Relaxed structures: NbPtCu4

In NbPtCu4, every Cu atom was replaced by Ni, Ag or Ir. Each began in the structure of NbPtCu4, and the atoms and the lattice relaxed within its symmetry.

NbPtCu4 (F-43m), relaxed in AM05 (VASP):
{"group": "F-43m", "cell": {"a": 6.72}, "sites": [["Cu", "16e", 0.1248, 0.1248, 0.6248], ["Nb", "4a", 0, 0, 0], ["Pt", "4c", 0.25, 0.25, 0.25]]}

NbPtCu4 (F-43m), relaxed in r2SCAN-L (VASP):
{"group": "F-43m", "cell": {"a": 6.8}, "sites": [["Cu", "16e", 0.1248, 0.1248, 0.3752], ["Nb", "4a", 0, 0, 0], ["Pt", "4d", 0.25, 0.25, 0.75]]}

NbPtNi4 (F-43m), relaxed in AM05 (VASP):
{"group": "F-43m", "cell": {"a": 6.591}, "sites": [["Nb", "4a", 0, 0, 0], ["Ni", "16e", 0.1249, 0.1249, 0.6249], ["Pt", "4c", 0.25, 0.25, 0.25]]}

NbPtNi4 (F-43m), relaxed in r2SCAN-L (VASP):
{"group": "F-43m", "cell": {"a": 6.668}, "sites": [["Nb", "4a", 0, 0, 0], ["Ni", "16e", 0.1249, 0.1249, 0.3751], ["Pt", "4d", 0.25, 0.25, 0.75]]}

NbPtNi4 (F-43m), relaxed in HSE06 (our DFT code):
{"group": "F-43m", "cell": {"a": 6.613}, "sites": [["Nb", "4a", 0, 0, 0], ["Ni", "16e", 0.125, 0.125, 0.625], ["Pt", "4c", 0.25, 0.25, 0.25]]}

NbPtAg4 (F-43m), unstable to distortion according to a learned potential, relaxed in PBEsol (our DFT code):
{"group": "F-43m", "cell": {"a": 7.377}, "sites": [["Ag", "16e", 0.1249, 0.1249, 0.6249], ["Nb", "4a", 0, 0, 0], ["Pt", "4c", 0.25, 0.25, 0.25]]}

NbPtAg4 (F-43m), unstable to distortion according to a learned potential, relaxed in AM05 (VASP):
{"group": "F-43m", "cell": {"a": 7.364}, "sites": [["Ag", "16e", 0.1249, 0.1249, 0.6249], ["Nb", "4a", 0, 0, 0], ["Pt", "4c", 0.25, 0.25, 0.25]]}

NbPtAg4 (F-43m), unstable to distortion according to a learned potential, relaxed in r2SCAN-L (VASP):
{"group": "F-43m", "cell": {"a": 7.49}, "sites": [["Ag", "16e", 0.1249, 0.1249, 0.6249], ["Nb", "4a", 0, 0, 0], ["Pt", "4c", 0.25, 0.25, 0.25]]}

NbPtAg4 (F-43m), unstable to distortion according to a learned potential, relaxed in HSE06 (our DFT code):
{"group": "F-43m", "cell": {"a": 7.444}, "sites": [["Ag", "16e", 0.1248, 0.1248, 0.6248], ["Nb", "4a", 0, 0, 0], ["Pt", "4c", 0.25, 0.25, 0.25]]}

NbPtIr4 (F-43m), unstable to distortion according to a learned potential, relaxed in PBEsol (our DFT code):
{"group": "F-43m", "cell": {"a": 7.194}, "sites": [["Ir", "16e", 0.1247, 0.1247, 0.3753], ["Nb", "4a", 0, 0, 0], ["Pt", "4d", 0.25, 0.25, 0.75]]}

NbPtIr4 (F-43m), unstable to distortion according to a learned potential, relaxed in AM05 (VASP):
{"group": "F-43m", "cell": {"a": 7.182}, "sites": [["Ir", "16e", 0.1247, 0.1247, 0.6247], ["Nb", "4a", 0, 0, 0], ["Pt", "4c", 0.25, 0.25, 0.25]]}

NbPtIr4 (F-43m), unstable to distortion according to a learned potential, relaxed in r2SCAN-L (VASP):
{"group": "F-43m", "cell": {"a": 7.275}, "sites": [["Ir", "16e", 0.1247, 0.1247, 0.3753], ["Nb", "4a", 0, 0, 0], ["Pt", "4d", 0.25, 0.25, 0.75]]}

NbPtIr4 (F-43m), unstable to distortion according to a learned potential, relaxed in HSE06 (our DFT code):
{"group": "F-43m", "cell": {"a": 7.192}, "sites": [["Ir", "16e", 0.1245, 0.1245, 0.3755], ["Nb", "4a", 0, 0, 0], ["Pt", "4d", 0.25, 0.25, 0.75]]}

NbPtAg4 (F-43m), held on the lattice of NbPtCu4, relaxed in r2SCAN (our DFT code):
{"group": "F-43m", "cell": {"a": 6.756}, "sites": [["Ag", "16e", 0.1249, 0.1249, 0.3751], ["Nb", "4a", 0, 0, 0], ["Pt", "4d", 0.25, 0.25, 0.75]]}

NbPtAg4 (F-43m), held on the lattice of NbPtCu4, relaxed in PBEsol (our DFT code):
{"group": "F-43m", "cell": {"a": 6.725}, "sites": [["Ag", "16e", 0.1249, 0.1249, 0.3751], ["Nb", "4a", 0, 0, 0], ["Pt", "4d", 0.25, 0.25, 0.75]]}

NbPtAg4 (F-43m), held on the lattice of NbPtCu4, relaxed in AM05 (VASP):
{"group": "F-43m", "cell": {"a": 6.72}, "sites": [["Ag", "16e", 0.1249, 0.1249, 0.3751], ["Nb", "4a", 0, 0, 0], ["Pt", "4d", 0.25, 0.25, 0.75]]}

NbPtAg4 (F-43m), held on the lattice of NbPtCu4, relaxed in r2SCAN-L (VASP):
{"group": "F-43m", "cell": {"a": 6.8}, "sites": [["Ag", "16e", 0.1249, 0.1249, 0.3751], ["Nb", "4a", 0, 0, 0], ["Pt", "4d", 0.25, 0.25, 0.75]]}

NbPtAg4 (F-43m), held on the lattice of NbPtCu4, relaxed in HSE06 (our DFT code):
{"group": "F-43m", "cell": {"a": 6.779}, "sites": [["Ag", "16e", 0.1248, 0.1248, 0.6248], ["Nb", "4a", 0, 0, 0], ["Pt", "4c", 0.25, 0.25, 0.25]]}
